Ti3WAu2 (P4/mmm)

Ti3WAu2 was derived from Ti3WIr2 (P4/mmm) by replacing Ir by Au.

Method
We optimised the atoms and lattice with plane-wave r2SCAN in our DFT code, keeping the symmetry. We then ran the hybrid HSE06 (our DFT code) on the result.

Computing times, on virtual CPUs of a shared AMD EPYC server
Method | k-points | One run
r2SCAN (our DFT code) | 11×11×4 | 85 s on 1 CPU
r2SCAN (our DFT code, second run) | 11×11×4 | 65 s on 2 CPUs
TM (VASP) | 11×11×4 | not given
HSE06 (our DFT code) | 9×9×3 | 88 s on 6 CPUs
HISS (our DFT code) | 9×9×3 | 1.8 min on 6 CPUs
One run is the wall time to compute the 6-atom cell from scratch, at fixed geometry with those k-points, plus any analysis of its bands, orbitals and charges, which differs between methods.

r2SCAN tends to overstate a metal's moments. The plasma energy is the unscreened one, from the bands' slopes on the Fermi surface, which was sampled on a fine grid of its own, and not on the k-mesh. It is not the plasmon's energy, which is shifted by transitions between bands. Among metals that have been measured, Drude fits to optical data mostly come within 10% of such values for simple and noble metals. They are up to about 40% lower for transition metals and their compounds, and lower still for strongly correlated ones. The mean over directions is a root mean square. Spin-orbit coupling can matter with Au and W: in tests on metals with 5d elements, it lowered the plasma energy by 5% typically and 17% at most. HSE06 tends to make a metal's bands too wide and its moments too large, so a GGA is often nearer to measurement. Bulk Ti3WAu2 was computed with parallel spins. At its relaxed geometry under PBEsol, the lower of two antiparallel starts ends within 15 meV per magnetic atom, so the true order is left open. That test may not hold for r2SCAN, which finds much larger moments.

Structure
The crystal is tetragonal (P4/mmm). Its primitive cell in fractional coordinates:
a, b, c = 3.149, 3.149, 10.121 Å; α, β, γ = 90°, 90°, 90°
Ti 0 0 0
Ti 0 0 0.3499
Ti 0 0 0.6501
W 0.5 0.5 0.5
Au 0.5 0.5 0.1817
Au 0.5 0.5 0.8183

Properties
Formation energy (eV/atom): r2SCAN gives −0.328
Spin moment per atom (μB): r2SCAN gives 0.22, HSE06 gives 0.19
Volume per atom (Å³): r2SCAN gives 16.73
Drude plasma energy (mean over directions), in eV: r2SCAN gives 4.24

It has no band gap in r2SCAN, and the states at the Fermi level are mainly Ti d. It has none in HSE06 or HISS either. With 15×15×5 k-points in place of 11×11×4, r2SCAN gives a spin moment per atom of 0.19 μB. LDA in the program VASP disagrees on the spin moment per atom, giving 0.00 μB.

Stability
At 0 K, PBEsol in our DFT code finds no imaginary vibration at the zone centre.